Relaxed structures: V3Ru

Films of V3Ru with (001) faces were cut to different thicknesses. Each has the bulk's composition, and bare surfaces. Indices refer to the conventional cell of the ordered crystal (Cmcm). On the cubic axes of the simpler crystal in which V and Ru aren't told apart, (001) is of the type {110}. The in-plane lattice was held at the bulk's, and all atoms relaxed.

V3Ru (Cmcm), relaxed in r2SCAN+SOC:
{"group": "Cmcm", "cell": {"a": 5.966, "b": 8.387, "c": 4.207}, "sites": [["Ru", "4c", 0, 0.3735, 0.25], ["V", "4c", 0, 0.1217, 0.75], ["V", "8g", 0.2462, 0.1248, 0.25]]}

The (001) surface of V3Ru (Cmcm), 4.2 Å film, relaxed in r2SCAN:
8
Lattice="5.1455 0.002 0 -1.6896 4.8601 0 0 0 15.0896" pbc="T T F"
V 1.691 0.595 6.57
V 4.329 0.582 6.584
Ru 0.848 3.056 6.617
V 3.45 3.069 6.57
V 0.006 1.793 8.52
Ru 2.607 1.806 8.472
V -0.873 4.28 8.506
V 1.765 4.267 8.52

The (001) surface of V3Ru (Cmcm), 4.2 Å film, relaxed in PBEsol:
8
Lattice="5.1145 0 0 -1.6813 4.8303 0 0 0 15.0896" pbc="T T F"
V 1.684 0.592 6.58
V 4.294 0.583 6.597
Ru 0.849 3.032 6.608
V 3.428 3.045 6.58
V 0.005 1.785 8.509
Ru 2.584 1.799 8.482
V -0.861 4.247 8.492
V 1.749 4.239 8.509

The (001) surface of V3Ru (Cmcm), 4.2 Å film, relaxed in r2SCAN+SOC:
8
Lattice="5.1463 0.0017 0 -1.6901 4.8608 0 0 0 15.0896" pbc="T T F"
V 1.692 0.595 6.568
V 4.33 0.582 6.586
Ru 0.848 3.057 6.619
V 3.45 3.069 6.568
V 0.006 1.794 8.522
Ru 2.608 1.806 8.471
V -0.874 4.281 8.504
V 1.764 4.267 8.522

The (001) surface of V3Ru (Cmcm), 6.3 Å film, relaxed in r2SCAN:
12
Lattice="5.1455 0.002 0 -1.6896 4.8601 0 0 0 17.1792" pbc="T T F"
V 1.694 0.596 6.532
V 4.313 0.594 6.515
V 3.45 3.066 6.532
Ru 0.859 3.049 6.599
V 0.003 1.79 8.59
Ru 2.62 1.797 8.59
V -0.861 4.271 8.59
V 1.767 4.271 8.59
V 1.694 0.596 10.647
Ru 0.859 3.049 10.581
V 3.45 3.066 10.647
V 4.313 0.594 10.665

The (001) surface of V3Ru (Cmcm), 6.3 Å film, relaxed in PBEsol:
12
Lattice="5.1145 0 0 -1.6813 4.8303 0 0 0 17.1792" pbc="T T F"
V 1.681 0.589 6.549
V 4.285 0.59 6.529
V 3.43 3.049 6.549
Ru 0.854 3.028 6.604
V 0.001 1.776 8.59
Ru 2.601 1.786 8.59
V -0.852 4.241 8.59
V 1.756 4.246 8.59
V 1.681 0.589 10.63
V 4.285 0.59 10.65
Ru 0.854 3.028 10.575
V 3.43 3.049 10.63

The (001) surface of V3Ru (Cmcm), 6.3 Å film, relaxed in r2SCAN+SOC:
12
Lattice="5.1463 0.0017 0 -1.6901 4.8608 0 0 0 17.1792" pbc="T T F"
V 1.695 0.596 6.532
V 4.313 0.594 6.512
V 3.45 3.066 6.532
Ru 0.858 3.049 6.599
V 0.004 1.79 8.59
Ru 2.622 1.796 8.59
V -0.862 4.272 8.59
V 1.767 4.271 8.59
V 1.695 0.596 10.648
Ru 0.858 3.049 10.58
V 3.45 3.066 10.648
V 4.313 0.594 10.667

The (001) surface of V3Ru (Cmcm), 8.4 Å film, relaxed in r2SCAN:
16
Lattice="5.1455 0.002 0 -1.6896 4.8601 0 0 0 19.2689" pbc="T T F"
V 1.693 0.597 6.531
V 4.302 0.602 6.534
V 3.449 3.067 6.531
Ru 0.861 3.047 6.578
V -0.001 1.801 8.576
Ru 2.601 1.81 8.598
V -0.863 4.273 8.557
V 1.755 4.271 8.576
V 1.701 0.591 10.692
V 4.319 0.589 10.712
Ru 0.854 3.052 10.67
V 3.457 3.061 10.692
V 0.007 1.795 12.738
Ru 2.595 1.815 12.69
V -0.846 4.26 12.735
V 1.763 4.265 12.738

The (001) surface of V3Ru (Cmcm), 8.4 Å film, relaxed in PBEsol:
16
Lattice="5.1145 0 0 -1.6813 4.8303 0 0 0 19.2689" pbc="T T F"
V 1.685 0.591 6.557
V 4.275 0.596 6.554
Ru 0.856 3.027 6.592
V 3.429 3.045 6.557
V -0.004 1.786 8.584
Ru 2.582 1.8 8.608
V -0.854 4.242 8.566
V 1.745 4.246 8.584
V 1.688 0.584 10.685
V 4.287 0.588 10.703
Ru 0.851 3.03 10.661
V 3.437 3.044 10.685
V 0.004 1.785 12.712
Ru 2.577 1.804 12.677
V -0.842 4.234 12.715
V 1.749 4.239 12.712

The (001) surface of V3Ru (Cmcm), 8.4 Å film, relaxed in r2SCAN+SOC:
16
Lattice="5.1463 0.0017 0 -1.6901 4.8608 0 0 0 19.2689" pbc="T T F"
V 1.694 0.596 6.531
V 4.303 0.601 6.534
V 3.45 3.067 6.531
Ru 0.862 3.047 6.579
V -0.001 1.801 8.576
Ru 2.602 1.81 8.598
V -0.863 4.273 8.557
V 1.755 4.272 8.576
V 1.701 0.591 10.693
V 4.319 0.59 10.712
Ru 0.854 3.052 10.67
V 3.457 3.062 10.693
V 0.006 1.796 12.738
Ru 2.594 1.816 12.69
V -0.847 4.262 12.734
V 1.762 4.266 12.738

The (001) surface of V3Ru (Cmcm), 10.4 Å film, relaxed in r2SCAN:
20
Lattice="5.1455 0.002 0 -1.6896 4.8601 0 0 0 21.3585" pbc="T T F"
V 1.697 0.597 6.516
V 4.309 0.597 6.517
V 3.45 3.063 6.516
Ru 0.866 3.043 6.579
V 0 1.796 8.577
Ru 2.605 1.808 8.58
V -0.862 4.272 8.555
V 1.759 4.272 8.577
V 1.7 0.59 10.679
V 4.309 0.597 10.679
Ru 0.869 3.041 10.679
V 3.457 3.062 10.679
V 0 1.796 12.782
Ru 2.605 1.808 12.779
V -0.862 4.272 12.803
V 1.759 4.272 12.782
V 1.697 0.597 14.843
V 4.309 0.597 14.841
Ru 0.866 3.043 14.78
V 3.45 3.063 14.843

The (001) surface of V3Ru (Cmcm), 10.4 Å film, relaxed in PBEsol:
20
Lattice="5.1145 0 0 -1.6813 4.8303 0 0 0 21.3585" pbc="T T F"
V 1.687 0.59 6.547
V 3.43 3.043 6.547
V 4.282 0.592 6.55
Ru 0.86 3.024 6.601
V -0.003 1.783 8.591
Ru 2.584 1.799 8.594
V -0.852 4.241 8.57
V 1.748 4.247 8.591
V 1.687 0.583 10.679
V 4.276 0.596 10.679
Ru 0.867 3.019 10.679
V 3.437 3.045 10.679
V -0.003 1.783 12.767
Ru 2.584 1.799 12.764
V -0.852 4.241 12.788
V 1.748 4.247 12.767
V 1.687 0.59 14.811
V 4.282 0.592 14.808
Ru 0.86 3.024 14.757
V 3.43 3.043 14.811

The (001) surface of V3Ru (Cmcm), 10.4 Å film, relaxed in r2SCAN+SOC:
20
Lattice="5.1463 0.0017 0 -1.6901 4.8608 0 0 0 21.3585" pbc="T T F"
V 1.697 0.597 6.516
V 4.31 0.596 6.518
V 3.451 3.063 6.516
Ru 0.866 3.044 6.579
V 0 1.797 8.576
Ru 2.605 1.808 8.58
V -0.862 4.272 8.555
V 1.759 4.272 8.576
V 1.701 0.59 10.679
V 4.309 0.597 10.679
Ru 0.869 3.042 10.679
V 3.458 3.062 10.679
V 0 1.797 12.782
Ru 2.605 1.808 12.779
V -0.862 4.272 12.803
V 1.759 4.272 12.782
V 1.697 0.597 14.843
V 4.31 0.596 14.84
Ru 0.866 3.044 14.779
V 3.451 3.063 14.843
